Crystal record: BePbAs2 (R3m)

BePbAs2 was built from BeSnAs2 (R3m; itself made from AlAs by substitution) by replacing Sn by Pb.

How was it computed?
Our DFT code relaxed the cell in PBEsol, with our DFT code's soft PAW datasets, plane waves to 420 eV, Gaussian smearing of 0.1 eV. A copy was also relaxed with the machine-learned potential PET-MAD-S 1.6.

Computing times, on virtual CPUs of a shared Intel Xeon (Granite Rapids) server
Method | k-points | One run
PBEsol (our DFT code) | 10×10×10 | 78 s on 1 CPU
r2SCAN+rVV10 (VASP) | 10×10×10 | not given
PET-MAD-S 1.6 | n/a | under 1 s on 1 CPU
One run is the wall time to compute the 4-atom cell from scratch, at fixed geometry with those k-points, plus any analysis of its bands, orbitals and charges, which differs between methods.

The density of states is a broadened average over interpolated bands, and can be 20% or more from the value at the Fermi level itself.

What does the calculation predict?
Property | Method and value
Formation energy (eV/atom) | PBEsol gives 0.085, PET-MAD-S 1.6 gives −0.022
Volume per atom (Å³) | PBEsol gives 23.13, PET-MAD-S 1.6 gives 23.76
Bulk modulus (GPa) | PET-MAD-S 1.6 gives 57
Density of states at E_F (states/eV per atom) | PBEsol gives 0.12

It has no band gap in PBEsol, and the states at the Fermi level are mainly As p.

What is known of its stability?
At 0 K, PET-MAD-S 1.6 finds no imaginary vibration in a supercell of 32 atoms. In PBEsol it is unstable against its elements.

Where are the atoms?
The crystal is trigonal (R3m). Its primitive cell in JSON:
{"lattice_angstrom": [[2.0012, 1.1554, 6.6682], [-2.0012, 1.1554, 6.6682], [0.0, -2.3108, 6.6682]], "species": ["Be", "As", "As", "Pb"], "fractional": [[0.9924, 0.9924, 0.9924], [0.6428, 0.6428, 0.6428], [0.1064, 0.1064, 0.1064], [0.5083, 0.5083, 0.5083]]}